Relaxed structures: TaNbCo4

In TaNbCo4, the spins of the Co atoms were started parallel, alternating in sign from one plane of Co to the next, or absent. The atoms, the lattice and the sizes of the moments relaxed in each state.

TaNbCo4 (P63mc), spins ferromagnetic, relaxed in BEEF-vdW (VASP) (doubtful):
{"group": "P6_3mc", "cell": {"a": 4.788, "c": 7.744}, "sites": [["Co", "2a", 0, 0, 0.4993], ["Co", "6c", 0.1692, 0.3383, 0.75], ["Nb", "2b", "1/3", "2/3", 0.0637], ["Ta", "2b", "1/3", "2/3", 0.4371]]}

TaNbCo4 (P63mc), spins ferromagnetic, relaxed in r2SCAN (VASP) (doubtful):
{"group": "P6_3mc", "cell": {"a": 4.788, "c": 7.878}, "sites": [["Co", "2a", 0, 0, 0.4995], ["Co", "6c", 0.1693, 0.3387, 0.75], ["Nb", "2b", "1/3", "2/3", 0.0603], ["Ta", "2b", "1/3", "2/3", 0.4403]]}

TaNbCo4 (P63mc), spins alternating (11-20) planes, relaxed in PBEsol (VASP):
{"group": "P6_3mc", "cell": {"a": 4.695, "c": 7.657}, "sites": [["Co", "2a", 0, 0, 0.0009], ["Co", "6c", 0.1678, 0.3355, 0.7502], ["Nb", "2b", "1/3", "2/3", 0.4334], ["Ta", "2b", "1/3", "2/3", 0.0651]]}

TaNbCo4 (P63mc), no spin, relaxed in PBEsol (VASP) (doubtful):
{"group": "P6_3mc", "cell": {"a": 4.695, "c": 7.657}, "sites": [["Co", "2a", 0, 0, 0.4991], ["Co", "6c", 0.1678, 0.3355, 0.7498], ["Nb", "2b", "1/3", "2/3", 0.0666], ["Ta", "2b", "1/3", "2/3", 0.4349]]}

TaNbCo4 (P63mc), no spin, relaxed in BEEF-vdW (VASP):
{"group": "P6_3mc", "cell": {"a": 4.765, "c": 7.772}, "sites": [["Co", "2a", 0, 0, 0.4991], ["Co", "6c", 0.1679, 0.3358, 0.7498], ["Nb", "2b", "1/3", "2/3", 0.0665], ["Ta", "2b", "1/3", "2/3", 0.4352]]}

TaNbCo4 (P63mc), no spin, relaxed in r2SCAN (VASP):
{"group": "P6_3mc", "cell": {"a": 4.72, "c": 7.72}, "sites": [["Co", "2a", 0, 0, 0.499], ["Co", "6c", 0.1673, 0.3346, 0.7498], ["Nb", "2b", "1/3", "2/3", 0.0674], ["Ta", "2b", "1/3", "2/3", 0.4342]]}
